Relaxed structures: YTeF

A uniaxial stress strained YTeF along [11-20]. Positive strain is tensile. The atoms and the rest of the lattice relaxed, so that the only stress is the imposed one.

YTeF (P63/mmc), +1.2% uniaxial strain along [11-20], relaxed in HSE06 (VASP):
{"group": "Cmcm", "cell": {"a": 4.207, "b": 7.157, "c": 19.603}, "sites": [["F", "4c", 0, 0.0031, 0.75], ["F", "4c", 0, 0.3329, 0.25], ["Te", "8f", 0, 0.3357, 0.5928], ["Y", "4a", 0, 0, 0], ["Y", "4c", 0, 0.3348, 0.75]]}

YTeF (P63/mmc), +1.2% uniaxial strain along [11-20], relaxed in PBEsol (VASP):
{"group": "Cmcm", "cell": {"a": 4.161, "b": 7.082, "c": 19.491}, "sites": [["F", "4c", 0, 0.0017, 0.75], ["F", "4c", 0, 0.3337, 0.25], ["Te", "8f", 0, 0.3357, 0.5935], ["Y", "4a", 0, 0, 0], ["Y", "4c", 0, 0.3337, 0.75]]}

YTeF (P63/mmc), +1.2% uniaxial strain along [11-20], relaxed in r2SCAN (VASP):
{"group": "Cmcm", "cell": {"a": 4.213, "b": 7.17, "c": 19.602}, "sites": [["F", "4c", 0, 0.003, 0.75], ["F", "4c", 0, 0.3328, 0.25], ["Te", "8f", 0, 0.3356, 0.5932], ["Y", "4a", 0, 0, 0], ["Y", "4c", 0, 0.3348, 0.75]]}

YTeF (P63/mmc), +2.4% uniaxial strain along [11-20], relaxed in HSE06 (VASP):
{"group": "Cmcm", "cell": {"a": 4.257, "b": 7.118, "c": 19.579}, "sites": [["F", "4c", 0, 0.0047, 0.75], ["F", "4c", 0, 0.334, 0.25], ["Te", "8f", 0, 0.338, 0.5926], ["Y", "4a", 0, 0, 0], ["Y", "4c", 0, 0.3347, 0.75]]}

YTeF (P63/mmc), +2.4% uniaxial strain along [11-20], relaxed in PBEsol (VASP):
{"group": "Cmcm", "cell": {"a": 4.21, "b": 7.045, "c": 19.463}, "sites": [["F", "4c", 0, 0.003, 0.75], ["F", "4c", 0, 0.3345, 0.25], ["Te", "8f", 0, 0.3381, 0.5933], ["Y", "4a", 0, 0, 0], ["Y", "4c", 0, 0.3337, 0.75]]}

YTeF (P63/mmc), +2.4% uniaxial strain along [11-20], relaxed in r2SCAN (VASP):
{"group": "Cmcm", "cell": {"a": 4.263, "b": 7.133, "c": 19.576}, "sites": [["F", "4c", 0, 0.0048, 0.75], ["F", "4c", 0, 0.3333, 0.25], ["Te", "8f", 0, 0.3378, 0.593], ["Y", "4a", 0, 0, 0], ["Y", "4c", 0, 0.3352, 0.75]]}

YTeF (P63/mmc), +3.6% uniaxial strain along [11-20], relaxed in HSE06 (VASP):
{"group": "Cmcm", "cell": {"a": 4.307, "b": 7.083, "c": 19.551}, "sites": [["F", "4c", 0, 0.0058, 0.75], ["F", "4c", 0, 0.3355, 0.25], ["Te", "8f", 0, 0.3403, 0.5923], ["Y", "4a", 0, 0, 0], ["Y", "4c", 0, 0.3343, 0.75]]}

YTeF (P63/mmc), +3.6% uniaxial strain along [11-20], relaxed in PBEsol (VASP):
{"group": "Cmcm", "cell": {"a": 4.26, "b": 7.011, "c": 19.434}, "sites": [["F", "4c", 0, 0.0045, 0.75], ["F", "4c", 0, 0.3352, 0.25], ["Te", "8f", 0, 0.3405, 0.593], ["Y", "4a", 0, 0, 0], ["Y", "4c", 0, 0.3338, 0.75]]}

YTeF (P63/mmc), +3.6% uniaxial strain along [11-20], relaxed in r2SCAN (VASP):
{"group": "Cmcm", "cell": {"a": 4.313, "b": 7.099, "c": 19.547}, "sites": [["F", "4c", 0, 0.0061, 0.75], ["F", "4c", 0, 0.3343, 0.25], ["Te", "8f", 0, 0.34, 0.5928], ["Y", "4a", 0, 0, 0], ["Y", "4c", 0, 0.3353, 0.75]]}

YTeF (P63/mmc), +3.6% uniaxial strain along [11-20], other dimensions held, relaxed in HSE06 (VASP):
{"group": "Cmcm", "cell": {"a": 4.307, "b": 7.201, "c": 19.627}, "sites": [["F", "4c", 0, 0.0054, 0.75], ["F", "4c", 0, 0.3343, 0.25], ["Te", "8f", 0, 0.3379, 0.5919], ["Y", "4a", 0, 0, 0], ["Y", "4c", 0, 0.3335, 0.75]]}

YTeF (P63/mmc), +3.6% uniaxial strain along [11-20], other dimensions held, relaxed in PBEsol (VASP):
{"group": "Cmcm", "cell": {"a": 4.26, "b": 7.122, "c": 19.515}, "sites": [["F", "4c", 0, 0.003, 0.75], ["F", "4c", 0, 0.3355, 0.25], ["Te", "8f", 0, 0.3381, 0.5926], ["Y", "4a", 0, 0, 0], ["Y", "4c", 0, 0.3326, 0.75]]}

YTeF (P63/mmc), +3.6% uniaxial strain along [11-20], other dimensions held, relaxed in r2SCAN (VASP):
{"group": "Cmcm", "cell": {"a": 4.313, "b": 7.211, "c": 19.626}, "sites": [["F", "4c", 0, 0.0049, 0.75], ["F", "4c", 0, 0.3342, 0.25], ["Te", "8f", 0, 0.3378, 0.5924], ["Y", "4a", 0, 0, 0], ["Y", "4c", 0, 0.3341, 0.75]]}
